Relaxed structures: Au2CdGeTe4

The Ge and Cd atoms of Au2CdGeTe4 were arranged in different patterns on the sites that they share. All patterns used one cell of 16 atoms with 4 of these sites, and the atoms and the lattice relaxed.

Au2CdGeTe4 (Fmm2), relaxed in r2SCAN (VASP):
{"group": "Fmm2", "cell": {"a": 9.007, "b": 9.008, "c": 12.469}, "sites": [["Au", "8b", 0.25, 0.25, 0.2499], ["Cd", "4a", 0, 0, 0.9997], ["Ge", "4a", 0, 0, 0.5003], ["Te", "8c", 0, 0.2354, 0.6283], ["Te", "8d", 0.235, 0, 0.3718]]}

Au2CdGeTe4 (Fmm2), relaxed in PBEsol (VASP):
{"group": "Fmm2", "cell": {"a": 8.945, "b": 8.957, "c": 12.35}, "sites": [["Au", "8b", 0.25, 0.25, 0.25], ["Cd", "4a", 0, 0, 0], ["Ge", "4a", 0, 0, 0.5001], ["Te", "8c", 0, 0.2374, 0.6293], ["Te", "8d", 0.2372, 0, 0.3706]]}

Au2CdGeTe4 (Pmm2), relaxed in r2SCAN (VASP):
{"group": "Pmm2", "cell": {"a": 4.554, "b": 8.964, "c": 6.218}, "sites": [["Au", "2h", 0.5, 0.2408, 0.4982], ["Cd", "1b", 0, 0.5, 0.9827], ["Ge", "1a", 0, 0, 0.0125], ["Te", "1c", 0.5, 0, 0.7642], ["Te", "1d", 0.5, 0.5, 0.7235], ["Te", "2g", 0, 0.2389, 0.2604]]}

Au2CdGeTe4 (Pmm2), relaxed in PBEsol (VASP):
{"group": "Pmm2", "cell": {"a": 4.537, "b": 8.901, "c": 6.138}, "sites": [["Au", "2h", 0.5, 0.241, 0.4978], ["Cd", "1b", 0, 0.5, 0.9837], ["Ge", "1a", 0, 0, 0.0103], ["Te", "1c", 0.5, 0, 0.7612], ["Te", "1d", 0.5, 0.5, 0.7241], ["Te", "2g", 0, 0.2409, 0.2626]]}

Au2CdGeTe4 (Amm2), relaxed in PBEsol (VASP):
{"group": "Amm2", "cell": {"a": 4.594, "b": 8.894, "c": 12.148}, "sites": [["Au", "4e", 0.5, 0.2465, 0.2512], ["Cd", "2a", 0, 0, 0.0026], ["Ge", "2a", 0, 0, 0.5024], ["Te", "2b", 0.5, 0, 0.126], ["Te", "2b", 0.5, 0, 0.6294], ["Te", "4d", 0, 0.2408, 0.3686]]}
